Relaxed structures: Li3RhH4

In Li3RhH4, one Rh atom in 8 was replaced by Fe or Ir. All runs used one cell of 64 atoms, in which the atoms and the lattice relaxed.

Li3RhH4 (Cmcm), relaxed in B3LYP:
{"group": "Cmcm", "cell": {"a": 3.755, "b": 8.953, "c": 8.913}, "sites": [["H", "8f", 0, 0.1688, 0.6146], ["H", "8f", 0, 0.4362, 0.6231], ["Li", "4c", 0, 0.0093, 0.25], ["Li", "8f", 0, 0.341, 0.0678], ["Rh", "4c", 0, 0.299, 0.75]]}

Fe substituting for Rh in Li3RhH4 (Cmcm), 1 in 8, spin-polarized, relaxed in r2SCAN:
{"group": "Fmm2", "cell": {"a": 7.435, "b": 17.578, "c": 17.84}, "sites": [["Fe", "4a", 0, 0, 0.2759], ["H", "8c", 0, 0.06, 0.3435], ["H", "8c", 0, 0.0631, 0.8436], ["H", "8c", 0, 0.0651, 0.2125], ["H", "8c", 0, 0.0683, 0.7101], ["H", "8c", 0, 0.1815, 0.5401], ["H", "8c", 0, 0.1818, 0.0396], ["H", "8c", 0, 0.1861, 0.4066], ["H", "8c", 0, 0.1871, 0.9062], ["H", "16e", 0.2473, 0.0637, 0.0936], ["H", "16e", 0.2474, 0.1869, 0.1559], ["H", "16e", 0.2488, 0.1816, 0.2897], ["H", "16e", 0.2498, 0.0684, 0.9607], ["Li", "4a", 0, 0, 0.1223], ["Li", "4a", 0, 0, 0.621], ["Li", "8b", 0.25, 0.25, 0.379], ["Li", "8c", 0, 0.09, 0.4566], ["Li", "8c", 0, 0.0907, 0.9559], ["Li", "8c", 0, 0.1584, 0.7929], ["Li", "8c", 0, 0.1589, 0.2949], ["Li", "8c", 0, 0.2498, 0.1293], ["Li", "8d", 0.2489, 0, 0.3723], ["Li", "16e", 0.2498, 0.1599, 0.0435], ["Li", "16e", 0.2498, 0.0906, 0.2038], ["Rh", "4a", 0, 0, 0.7747], ["Rh", "8b", 0.25, 0.25, 0.2251], ["Rh", "8c", 0, 0.2497, 0.4752], ["Rh", "8d", 0.2487, 0, 0.0252]]}

Fe substituting for Rh in Li3RhH4 (Cmcm), 1 in 8, spin-polarized, relaxed in PBEsol:
{"group": "Fmm2", "cell": {"a": 7.396, "b": 17.382, "c": 17.761}, "sites": [["Fe", "4a", 0, 0, 0.2235], ["H", "8c", 0, 0.0602, 0.1555], ["H", "8c", 0, 0.0637, 0.6556], ["H", "8c", 0, 0.0657, 0.2866], ["H", "8c", 0, 0.0692, 0.7896], ["H", "8c", 0, 0.1808, 0.9602], ["H", "8c", 0, 0.1808, 0.4605], ["H", "8c", 0, 0.1859, 0.0944], ["H", "8c", 0, 0.1864, 0.5947], ["H", "16e", 0.2472, 0.0641, 0.4054], ["H", "16e", 0.2483, 0.1865, 0.3449], ["H", "16e", 0.249, 0.1806, 0.2106], ["H", "16e", 0.2498, 0.0693, 0.5393], ["Li", "4a", 0, 0, 0.3762], ["Li", "4a", 0, 0, 0.8785], ["Li", "8b", 0.25, 0.25, 0.1218], ["Li", "8c", 0, 0.0895, 0.0433], ["Li", "8c", 0, 0.0899, 0.5434], ["Li", "8c", 0, 0.1583, 0.2062], ["Li", "8c", 0, 0.1595, 0.7079], ["Li", "8c", 0, 0.2498, 0.3715], ["Li", "8d", 0.2457, 0, 0.1276], ["Li", "16e", 0.2478, 0.0901, 0.2948], ["Li", "16e", 0.2499, 0.1601, 0.4576], ["Rh", "4a", 0, 0, 0.7248], ["Rh", "8b", 0.25, 0.25, 0.2752], ["Rh", "8c", 0, 0.2499, 0.0251], ["Rh", "8d", 0.2486, 0, 0.4746]]}

Fe substituting for Rh in Li3RhH4 (Cmcm), 1 in 8, spin-polarized, relaxed in r2SCAN+rVV10:
{"group": "Fmm2", "cell": {"a": 7.395, "b": 17.516, "c": 17.784}, "sites": [["Fe", "4a", 0, 0, 0.2239], ["H", "8c", 0, 0.0601, 0.1561], ["H", "8c", 0, 0.0633, 0.656], ["H", "8c", 0, 0.0653, 0.2876], ["H", "8c", 0, 0.0685, 0.7899], ["H", "8c", 0, 0.1814, 0.9598], ["H", "8c", 0, 0.1815, 0.4603], ["H", "8c", 0, 0.1859, 0.0937], ["H", "8c", 0, 0.1869, 0.5942], ["H", "16e", 0.2474, 0.1867, 0.3444], ["H", "16e", 0.2475, 0.0639, 0.406], ["H", "16e", 0.2488, 0.1814, 0.2102], ["H", "16e", 0.2498, 0.0687, 0.5394], ["Li", "4a", 0, 0, 0.3775], ["Li", "4a", 0, 0, 0.8787], ["Li", "8b", 0.25, 0.25, 0.1213], ["Li", "8c", 0, 0.09, 0.0437], ["Li", "8c", 0, 0.0907, 0.5443], ["Li", "8c", 0, 0.1585, 0.7069], ["Li", "8c", 0, 0.1588, 0.205], ["Li", "8c", 0, 0.2497, 0.371], ["Li", "8d", 0.2488, 0, 0.1275], ["Li", "16e", 0.2497, 0.0907, 0.2962], ["Li", "16e", 0.2499, 0.1598, 0.4565], ["Rh", "4a", 0, 0, 0.7251], ["Rh", "8b", 0.25, 0.25, 0.275], ["Rh", "8c", 0, 0.2498, 0.0249], ["Rh", "8d", 0.2488, 0, 0.4747]]}

Ir substituting for Rh in Li3RhH4 (Cmcm), 1 in 8, relaxed in r2SCAN:
{"group": "Fmm2", "cell": {"a": 7.517, "b": 17.55, "c": 17.779}, "sites": [["H", "8c", 0, 0.0635, 0.6569], ["H", "8c", 0, 0.0638, 0.1573], ["H", "8c", 0, 0.0686, 0.7907], ["H", "8c", 0, 0.0687, 0.2917], ["H", "8c", 0, 0.1813, 0.9593], ["H", "8c", 0, 0.1816, 0.4594], ["H", "8c", 0, 0.1862, 0.0931], ["H", "8c", 0, 0.1868, 0.5932], ["H", "16e", 0.2494, 0.1862, 0.3429], ["H", "16e", 0.2497, 0.0633, 0.907], ["H", "16e", 0.2499, 0.1815, 0.2093], ["H", "16e", 0.2499, 0.0686, 0.0409], ["Ir", "4a", 0, 0, 0.2267], ["Li", "4a", 0, 0, 0.3807], ["Li", "4a", 0, 0, 0.8802], ["Li", "8b", 0.25, 0.25, 0.1199], ["Li", "8c", 0, 0.09, 0.0424], ["Li", "8c", 0, 0.0901, 0.5437], ["Li", "8c", 0, 0.1601, 0.2068], ["Li", "8c", 0, 0.1602, 0.7065], ["Li", "8c", 0, 0.2497, 0.8698], ["Li", "8d", 0.2486, 0, 0.6304], ["Li", "16e", 0.2495, 0.0891, 0.7926], ["Li", "16e", 0.2496, 0.1601, 0.456], ["Rh", "4a", 0, 0, 0.7259], ["Rh", "8b", 0.25, 0.25, 0.2741], ["Rh", "8c", 0, 0.2498, 0.0242], ["Rh", "8d", 0.2498, 0, 0.9761]]}

Ir substituting for Rh in Li3RhH4 (Cmcm), 1 in 8, relaxed in PBEsol:
{"group": "Fmm2", "cell": {"a": 7.511, "b": 17.353, "c": 17.697}, "sites": [["H", "8c", 0, 0.0641, 0.8441], ["H", "8c", 0, 0.0645, 0.3439], ["H", "8c", 0, 0.0695, 0.7097], ["H", "8c", 0, 0.0699, 0.2086], ["H", "8c", 0, 0.1804, 0.5404], ["H", "8c", 0, 0.1806, 0.0403], ["H", "8c", 0, 0.1858, 0.4059], ["H", "8c", 0, 0.1862, 0.9058], ["H", "16e", 0.2494, 0.1857, 0.156], ["H", "16e", 0.2495, 0.0639, 0.594], ["H", "16e", 0.2499, 0.1806, 0.2903], ["H", "16e", 0.25, 0.0696, 0.4595], ["Ir", "4a", 0, 0, 0.2739], ["Li", "4a", 0, 0, 0.12], ["Li", "4a", 0, 0, 0.6204], ["Li", "8b", 0.25, 0.25, 0.3795], ["Li", "8c", 0, 0.0894, 0.4585], ["Li", "8c", 0, 0.0894, 0.9574], ["Li", "8c", 0, 0.1608, 0.2921], ["Li", "8c", 0, 0.1608, 0.7924], ["Li", "8c", 0, 0.2497, 0.6296], ["Li", "8d", 0.2486, 0, 0.8703], ["Li", "16e", 0.2494, 0.0886, 0.7082], ["Li", "16e", 0.2497, 0.1608, 0.0428], ["Rh", "4a", 0, 0, 0.7746], ["Rh", "8b", 0.25, 0.25, 0.2254], ["Rh", "8c", 0, 0.2498, 0.4754], ["Rh", "8d", 0.2498, 0, 0.5244]]}

Ir substituting for Rh in Li3RhH4 (Cmcm), 1 in 8, relaxed in r2SCAN+rVV10:
{"group": "Fmm2", "cell": {"a": 7.48, "b": 17.481, "c": 17.715}, "sites": [["H", "8c", 0, 0.0637, 0.8436], ["H", "8c", 0, 0.064, 0.3432], ["H", "8c", 0, 0.0689, 0.7093], ["H", "8c", 0, 0.069, 0.2083], ["H", "8c", 0, 0.181, 0.5408], ["H", "8c", 0, 0.1813, 0.0406], ["H", "8c", 0, 0.186, 0.4064], ["H", "8c", 0, 0.1866, 0.9063], ["H", "16e", 0.2493, 0.1861, 0.1566], ["H", "16e", 0.2498, 0.0635, 0.5934], ["H", "16e", 0.2499, 0.1812, 0.2907], ["H", "16e", 0.25, 0.0689, 0.4591], ["Ir", "4a", 0, 0, 0.2735], ["Li", "4a", 0, 0, 0.1196], ["Li", "4a", 0, 0, 0.62], ["Li", "8b", 0.25, 0.25, 0.3799], ["Li", "8c", 0, 0.09, 0.4574], ["Li", "8c", 0, 0.0902, 0.9562], ["Li", "8c", 0, 0.16, 0.2933], ["Li", "8c", 0, 0.1601, 0.7936], ["Li", "8c", 0, 0.2498, 0.63], ["Li", "8d", 0.2485, 0, 0.8699], ["Li", "16e", 0.2495, 0.0892, 0.7072], ["Li", "16e", 0.2497, 0.1601, 0.044], ["Rh", "4a", 0, 0, 0.7743], ["Rh", "8b", 0.25, 0.25, 0.2257], ["Rh", "8c", 0, 0.2498, 0.4757], ["Rh", "8d", 0.2499, 0, 0.5241]]}

Ir substituting for Rh in Li3RhH4 (Cmcm), 1 in 8, relaxed in B3LYP:
{"group": "Fmm2", "cell": {"a": 7.535, "b": 17.8, "c": 17.894}, "sites": [["H", "8c", 0, 0.0636, 0.6571], ["H", "8c", 0, 0.0637, 0.1579], ["H", "8c", 0, 0.0678, 0.7909], ["H", "8c", 0, 0.0679, 0.2921], ["H", "8c", 0, 0.1819, 0.9591], ["H", "8c", 0, 0.1824, 0.4592], ["H", "8c", 0, 0.1861, 0.0929], ["H", "8c", 0, 0.1869, 0.5931], ["H", "16e", 0.2495, 0.0634, 0.9073], ["H", "16e", 0.2495, 0.1862, 0.3427], ["H", "16e", 0.2499, 0.1822, 0.2091], ["H", "16e", 0.25, 0.0679, 0.0411], ["Ir", "4a", 0, 0, 0.2268], ["Li", "4a", 0, 0, 0.3807], ["Li", "4a", 0, 0, 0.88], ["Li", "8b", 0.25, 0.25, 0.1201], ["Li", "8c", 0, 0.0912, 0.0437], ["Li", "8c", 0, 0.0912, 0.5457], ["Li", "8c", 0, 0.1591, 0.7046], ["Li", "8c", 0, 0.1592, 0.2049], ["Li", "8c", 0, 0.2497, 0.87], ["Li", "8d", 0.2486, 0, 0.6302], ["Li", "16e", 0.2493, 0.09, 0.7943], ["Li", "16e", 0.2494, 0.1591, 0.454], ["Rh", "4a", 0, 0, 0.7257], ["Rh", "8b", 0.25, 0.25, 0.2743], ["Rh", "8c", 0, 0.2497, 0.0243], ["Rh", "8d", 0.2497, 0, 0.9761]]}

Ir substituting for Rh in Li3RhH4 (Cmcm), 1 in 8, relaxed in HSE06:
{"group": "Fmm2", "cell": {"a": 7.487, "b": 17.539, "c": 17.763}, "sites": [["H", "8c", 0, 0.0636, 0.8433], ["H", "8c", 0, 0.0639, 0.3428], ["H", "8c", 0, 0.0686, 0.7092], ["H", "8c", 0, 0.0688, 0.2082], ["H", "8c", 0, 0.1812, 0.5408], ["H", "8c", 0, 0.1815, 0.0406], ["H", "8c", 0, 0.1861, 0.4068], ["H", "8c", 0, 0.1868, 0.9066], ["H", "16e", 0.2494, 0.1861, 0.1569], ["H", "16e", 0.2496, 0.0634, 0.5931], ["H", "16e", 0.2499, 0.1814, 0.2907], ["H", "16e", 0.25, 0.0687, 0.4591], ["Ir", "4a", 0, 0, 0.2734], ["Li", "4a", 0, 0, 0.1197], ["Li", "4a", 0, 0, 0.6202], ["Li", "8b", 0.25, 0.25, 0.3797], ["Li", "8c", 0, 0.0904, 0.4575], ["Li", "8c", 0, 0.0905, 0.956], ["Li", "8c", 0, 0.1598, 0.2934], ["Li", "8c", 0, 0.1598, 0.7938], ["Li", "8c", 0, 0.2497, 0.6298], ["Li", "8d", 0.2484, 0, 0.8701], ["Li", "16e", 0.2493, 0.0894, 0.7071], ["Li", "16e", 0.2496, 0.1598, 0.0443], ["Rh", "4a", 0, 0, 0.7742], ["Rh", "8b", 0.25, 0.25, 0.2257], ["Rh", "8c", 0, 0.2498, 0.4757], ["Rh", "8d", 0.2498, 0, 0.524]]}
